Relaxed structures: GaAs

Films of GaAs with (10-10) faces were cut to different thicknesses. Each has the bulk's composition, and bare surfaces. The in-plane lattice was held at the bulk's, and all atoms relaxed.

The (10-10) surface of GaAs (P63mc), 3.5 Å film, relaxed in PBE (GPAW):
4
Lattice="4.0663 0 0 0 6.6978 0 0 0 14.1738" pbc="T T F"
As 2.033 4.335 6.157
Ga 0 3.206 6.964
Ga 2.033 6.555 7.209
As 0 0.986 8.017

The (10-10) surface of GaAs (P63mc), 7.0 Å film, relaxed in PBE (GPAW):
8
Lattice="4.0663 0 0 0 6.6978 0 0 0 17.6953" pbc="T T F"
As 2.033 4.154 6.216
Ga 2.033 6.415 7.054
Ga 0 3.549 7.55
As 0 0.965 7.7
As 0 4.314 9.995
Ga 0 0.2 10.145
Ga 2.033 3.066 10.641
As 2.033 0.805 11.48

The (10-10) surface of GaAs (P63mc), 10.6 Å film, relaxed in PBE (GPAW):
12
Lattice="4.0663 0 0 0 6.6978 0 0 0 21.2169" pbc="T T F"
As 2.033 4.115 6.227
Ga 2.033 6.378 7.038
Ga 0 3.521 7.568
As 0 0.941 7.679
As 0 4.252 9.979
Ga 0 0.068 10.065
As 2.033 0.903 11.237
Ga 2.033 3.417 11.151
As 2.033 4.29 13.538
Ga 2.033 0.172 13.649
Ga 0 3.029 14.179
As 0 0.766 14.99

The (10-10) surface of GaAs (P63mc), 14.1 Å film, relaxed in PBE (GPAW):
16
Lattice="4.0663 0 0 0 6.6978 0 0 0 24.7384" pbc="T T F"
As 2.033 4.097 6.232
Ga 2.033 6.362 7.034
Ga 0 3.511 7.577
As 0 0.927 7.672
As 0 4.229 9.99
Ga 0 0.04 10.051
As 2.033 0.897 11.214
Ga 2.033 3.407 11.17
As 2.033 4.245 13.525
Ga 2.033 0.058 13.569
As 0 0.88 14.748
Ga 0 3.389 14.687
As 0 4.276 17.066
Ga 0 0.162 17.161
Ga 2.033 3.013 17.704
As 2.033 0.748 18.507
